Relaxed structures: Ru2Rh3Co3

Biaxial strain was applied to Ru2Rh3Co3 in the (0001) plane. Positive strain is tensile. The atoms and the rest of the lattice relaxed, so that the only stress is the imposed one.

Ru2Rh3Co3 (P3m1), +1% biaxial strain in the (0001) plane, spin-polarized, relaxed in PBEsol (VASP):
{"group": "P3m1", "cell": {"a": 2.661, "c": 16.558}, "sites": [["Co", "1a", 0, 0, 0.2517], ["Co", "1a", 0, 0, 0.499], ["Co", "1a", 0, 0, 0.7462], ["Rh", "1b", "1/3", "2/3", 0.6231], ["Rh", "1c", "2/3", "1/3", 0.3757], ["Rh", "1c", "2/3", "1/3", 0.8702], ["Ru", "1a", 0, 0, 0.0036], ["Ru", "1b", "1/3", "2/3", 0.1306]]}

Ru2Rh3Co3 (P3m1), +2% biaxial strain in the (0001) plane, spin-polarized, relaxed in PBEsol (VASP):
{"group": "P3m1", "cell": {"a": 2.688, "c": 16.46}, "sites": [["Co", "1a", 0, 0, 0.2518], ["Co", "1a", 0, 0, 0.499], ["Co", "1a", 0, 0, 0.7462], ["Rh", "1b", "1/3", "2/3", 0.623], ["Rh", "1c", "2/3", "1/3", 0.3758], ["Rh", "1c", "2/3", "1/3", 0.87], ["Ru", "1a", 0, 0, 0.0037], ["Ru", "1b", "1/3", "2/3", 0.1306]]}

Ru2Rh3Co3 (P3m1), +3% biaxial strain in the (0001) plane, spin-polarized, relaxed in PBEsol (VASP):
{"group": "P3m1", "cell": {"a": 2.714, "c": 16.357}, "sites": [["Co", "1a", 0, 0, 0.2519], ["Co", "1a", 0, 0, 0.499], ["Co", "1a", 0, 0, 0.7462], ["Rh", "1b", "1/3", "2/3", 0.623], ["Rh", "1c", "2/3", "1/3", 0.3759], ["Rh", "1c", "2/3", "1/3", 0.8698], ["Ru", "1a", 0, 0, 0.0036], ["Ru", "1b", "1/3", "2/3", 0.1306]]}

Ru2Rh3Co3 (P3m1), +3% biaxial strain in the (0001) plane, other dimensions held, spin-polarized, relaxed in PBEsol (VASP):
{"group": "P3m1", "cell": {"a": 2.714, "c": 16.654}, "sites": [["Co", "1a", 0, 0, 0.2514], ["Co", "1a", 0, 0, 0.4989], ["Co", "1a", 0, 0, 0.7465], ["Rh", "1b", "1/3", "2/3", 0.6232], ["Rh", "1c", "2/3", "1/3", 0.3755], ["Rh", "1c", "2/3", "1/3", 0.8706], ["Ru", "1a", 0, 0, 0.0041], ["Ru", "1b", "1/3", "2/3", 0.1299]]}
